Relaxed structures: Ti4WIn3

In Ti4WIn3, every Ti atom was replaced by V, Mn or Hf. Each began in the structure of Ti4WIn3, and the atoms and the lattice relaxed within its symmetry.

Ti4WIn3 (P4/mmm), relaxed in PBEsol (GPAW):
{"group": "P4/mmm", "cell": {"a": 3.191, "c": 13.982}, "sites": [["In", "1d", 0.5, 0.5, 0.5], ["In", "2h", 0.5, 0.5, 0.2339], ["Ti", "2g", 0, 0, 0.1017], ["Ti", "2g", 0, 0, 0.3656], ["W", "1c", 0.5, 0.5, 0]]}

Mn4WIn3 (P4/mmm), held on the lattice of Ti4WIn3, spin-polarized, relaxed in PBEsol (GPAW):
{"group": "P4/mmm", "cell": {"a": 3.191, "c": 13.982}, "sites": [["In", "1d", 0.5, 0.5, 0.5], ["In", "2h", 0.5, 0.5, 0.2246], ["Mn", "2g", 0, 0, 0.0931], ["Mn", "2g", 0, 0, 0.3609], ["W", "1c", 0.5, 0.5, 0]]}
